Relaxed structures: In7AlAs6Sb2

In In7AlAs6Sb2, every As atom was replaced by N or P. Each began in the structure of In7AlAs6Sb2, and the atoms and the lattice relaxed within its symmetry.

In7AlAs6Sb2 (Pm), relaxed in BLYP (SIESTA):
{"group": "Pm", "cell": {"a": 7.828, "b": 4.508, "c": 14.974, "beta": 100.13}, "sites": [["Al", "1a", 0.6766, 0, 0.0681], ["As", "1a", 0.2556, 0, 0.7509], ["As", "1a", 0.4968, 0, 0.495], ["As", "1a", 0.7421, 0, 0.2416], ["As", "1b", 0.2518, 0.5, 0.2536], ["As", "1b", 0.5165, 0.5, 0.0112], ["As", "1b", 0.9992, 0.5, 0.4945], ["In", "1a", 0.187, 0, 0.5604], ["In", "1a", 0.4363, 0, 0.311], ["In", "1a", 0.951, 0, 0.8119], ["In", "1b", 0.203, 0.5, 0.0705], ["In", "1b", 0.4324, 0.5, 0.8217], ["In", "1b", 0.6839, 0.5, 0.5508], ["In", "1b", 0.9328, 0.5, 0.3064], ["Sb", "1a", 0.989, 0, 0.0068], ["Sb", "1b", 0.7461, 0.5, 0.7456]]}

In7AlN6Sb2 (Pm), relaxed in PBEsol (VASP):
{"group": "Pm", "cell": {"a": 6.243, "b": 3.466, "c": 14.198, "beta": 99.22}, "sites": [["Al", "1a", 0.5171, 0, 0.8887], ["In", "1a", 0.1532, 0, 0.6988], ["In", "1a", 0.1931, 0, 0.2219], ["In", "1a", 0.7576, 0, 0.4887], ["In", "1b", 0.0719, 0.5, 0.8975], ["In", "1b", 0.2439, 0.5, 0.4895], ["In", "1b", 0.5149, 0.5, 0.0872], ["In", "1b", 0.644, 0.5, 0.6966], ["N", "1a", 0.1043, 0, 0.5493], ["N", "1a", 0.4786, 0, 0.1643], ["N", "1a", 0.5028, 0, 0.7562], ["N", "1b", 0.4231, 0.5, 0.9279], ["N", "1b", 0.5938, 0.5, 0.5399], ["N", "1b", 0.9912, 0.5, 0.7469], ["Sb", "1a", 0.8937, 0, 0.0258], ["Sb", "1b", 0.917, 0.5, 0.3208]]}

In7AlN6Sb2 (Pm), relaxed in BLYP (SIESTA):
{"group": "Pm", "cell": {"a": 6.536, "b": 3.61, "c": 15.154, "beta": 97.19}, "sites": [["Al", "1a", 0.5088, 0, 0.8847], ["In", "1a", 0.1591, 0, 0.7014], ["In", "1a", 0.1652, 0, 0.2106], ["In", "1a", 0.7804, 0, 0.5018], ["In", "1b", 0.0689, 0.5, 0.8925], ["In", "1b", 0.2679, 0.5, 0.5013], ["In", "1b", 0.4771, 0.5, 0.075], ["In", "1b", 0.6508, 0.5, 0.7025], ["N", "1a", 0.123, 0, 0.5573], ["N", "1a", 0.4429, 0, 0.1472], ["N", "1a", 0.5034, 0, 0.7584], ["N", "1b", 0.4133, 0.5, 0.9216], ["N", "1b", 0.6124, 0.5, 0.5501], ["N", "1b", 0.9948, 0.5, 0.7476], ["Sb", "1a", 0.8711, 0, 0.009], ["Sb", "1b", 0.9608, 0.5, 0.339]]}

In7AlP6Sb2 (Pm), relaxed in PBEsol (VASP):
{"group": "Pm", "cell": {"a": 7.351, "b": 4.221, "c": 14.051, "beta": 100.3}, "sites": [["Al", "1a", 0.6666, 0, 0.0705], ["In", "1a", 0.1884, 0, 0.5593], ["In", "1a", 0.4346, 0, 0.3114], ["In", "1a", 0.9629, 0, 0.8095], ["In", "1b", 0.2097, 0.5, 0.0753], ["In", "1b", 0.4289, 0.5, 0.8244], ["In", "1b", 0.6831, 0.5, 0.5445], ["In", "1b", 0.9316, 0.5, 0.306], ["P", "1a", 0.2627, 0, 0.7489], ["P", "1a", 0.4954, 0, 0.4936], ["P", "1a", 0.7398, 0, 0.2438], ["P", "1b", 0.0013, 0.5, 0.4934], ["P", "1b", 0.2513, 0.5, 0.2566], ["P", "1b", 0.5138, 0.5, 0.0123], ["Sb", "1a", 0.9861, 0, 0.0074], ["Sb", "1b", 0.7439, 0.5, 0.743]]}

In7AlP6Sb2 (Pm), relaxed in BLYP (SIESTA):
{"group": "Pm", "cell": {"a": 7.628, "b": 4.381, "c": 14.578, "beta": 100.18}, "sites": [["Al", "1a", 0.6698, 0, 0.0706], ["In", "1a", 0.1876, 0, 0.5591], ["In", "1a", 0.435, 0, 0.3113], ["In", "1a", 0.9592, 0, 0.8105], ["In", "1b", 0.2093, 0.5, 0.0746], ["In", "1b", 0.4291, 0.5, 0.8236], ["In", "1b", 0.6826, 0.5, 0.5458], ["In", "1b", 0.9324, 0.5, 0.3056], ["P", "1a", 0.2589, 0, 0.75], ["P", "1a", 0.4958, 0, 0.4932], ["P", "1a", 0.7399, 0, 0.2421], ["P", "1b", 0.2523, 0.5, 0.2556], ["P", "1b", 0.516, 0.5, 0.0132], ["P", "1b", 0.9996, 0.5, 0.4931], ["Sb", "1a", 0.9878, 0, 0.0082], ["Sb", "1b", 0.7447, 0.5, 0.7436]]}

In7AlP6Sb2 (Pm), held on the lattice of In7AlAs6Sb2, relaxed in r2SCAN (VASP):
{"group": "Pm", "cell": {"a": 7.57, "b": 4.357, "c": 14.475, "beta": 100.15}, "sites": [["Al", "1a", 0.6698, 0, 0.0711], ["In", "1a", 0.1874, 0, 0.5587], ["In", "1a", 0.4345, 0, 0.3114], ["In", "1a", 0.9596, 0, 0.8101], ["In", "1b", 0.21, 0.5, 0.0754], ["In", "1b", 0.4282, 0.5, 0.8231], ["In", "1b", 0.6821, 0.5, 0.5454], ["In", "1b", 0.9327, 0.5, 0.3058], ["P", "1a", 0.2586, 0, 0.75], ["P", "1a", 0.4958, 0, 0.4929], ["P", "1a", 0.7401, 0, 0.2429], ["P", "1b", 0.2527, 0.5, 0.2558], ["P", "1b", 0.5141, 0.5, 0.0128], ["P", "1b", 0.9996, 0.5, 0.4931], ["Sb", "1a", 0.9896, 0, 0.0081], ["Sb", "1b", 0.7451, 0.5, 0.7435]]}

In7AlP6Sb2 (Pm), held on the lattice of In7AlAs6Sb2, relaxed in PBEsol (VASP):
{"group": "Pm", "cell": {"a": 7.541, "b": 4.344, "c": 14.424, "beta": 100.19}, "sites": [["Al", "1a", 0.6689, 0, 0.0709], ["In", "1a", 0.1875, 0, 0.5587], ["In", "1a", 0.4345, 0, 0.3115], ["In", "1a", 0.9604, 0, 0.81], ["In", "1b", 0.21, 0.5, 0.0754], ["In", "1b", 0.428, 0.5, 0.8231], ["In", "1b", 0.6821, 0.5, 0.5453], ["In", "1b", 0.9327, 0.5, 0.306], ["P", "1a", 0.2594, 0, 0.7496], ["P", "1a", 0.4958, 0, 0.4931], ["P", "1a", 0.7403, 0, 0.2435], ["P", "1b", 0.2526, 0.5, 0.2559], ["P", "1b", 0.5133, 0.5, 0.0123], ["P", "1b", 0.9998, 0.5, 0.4932], ["Sb", "1a", 0.9896, 0, 0.0079], ["Sb", "1b", 0.7452, 0.5, 0.7437]]}

In7AlP6Sb2 (Pm), held on the lattice of In7AlAs6Sb2, relaxed in BLYP (SIESTA):
{"group": "Pm", "cell": {"a": 7.83, "b": 4.507, "c": 14.971, "beta": 100.08}, "sites": [["Al", "1a", 0.6716, 0, 0.0714], ["In", "1a", 0.1866, 0, 0.5581], ["In", "1a", 0.4347, 0, 0.3113], ["In", "1a", 0.9581, 0, 0.8107], ["In", "1b", 0.2094, 0.5, 0.0749], ["In", "1b", 0.4287, 0.5, 0.823], ["In", "1b", 0.6819, 0.5, 0.5462], ["In", "1b", 0.933, 0.5, 0.3054], ["P", "1a", 0.2569, 0, 0.7507], ["P", "1a", 0.4963, 0, 0.4926], ["P", "1a", 0.7401, 0, 0.2417], ["P", "1b", 0.253, 0.5, 0.255], ["P", "1b", 0.5156, 0.5, 0.0138], ["P", "1b", 0.9982, 0.5, 0.4927], ["Sb", "1a", 0.9899, 0, 0.0084], ["Sb", "1b", 0.7461, 0.5, 0.7441]]}
